Relaxed structures from a DFT study of ZnO (P63mc) with H on 6.25% of the O sites (2.6×10²¹ cm⁻³); periodic array of neutral dopants, at the undoped r2SCAN lattice

They can include metastable forms, forms that only their symmetry keeps from distorting, and reference structures, such as a clean host or a free molecule. Many lattices were held, and may come from another functional.

A doped cell (Zn16HO15), relaxed in r2SCAN on the undoped crystal's lattice:
{"group": "P3m1", "cell": {"a": 6.471, "c": 10.423}, "sites": [["H", "1c", "2/3", "1/3", 0.69], ["O", "1b", "1/3", "2/3", 0.4382], ["O", "1b", "1/3", "2/3", 0.9409], ["O", "1c", "2/3", "1/3", 0.1918], ["O", "3d", 0.1658, 0.3317, 0.1902], ["O", "3d", 0.1671, 0.3341, 0.6888], ["O", "3d", 0.3354, 0.1677, 0.4436], ["O", "3d", 0.3359, 0.168, 0.9359], ["Zn", "1b", "1/3", "2/3", 0.2474], ["Zn", "1b", "1/3", "2/3", 0.7534], ["Zn", "1c", "2/3", "1/3", 0.0034], ["Zn", "1c", "2/3", "1/3", 0.4946], ["Zn", "3d", 0.1663, 0.3326, 0.0011], ["Zn", "3d", 0.1681, 0.3362, 0.4975], ["Zn", "3d", 0.3264, 0.1632, 0.75], ["Zn", "3d", 0.3327, 0.1663, 0.2509]]}
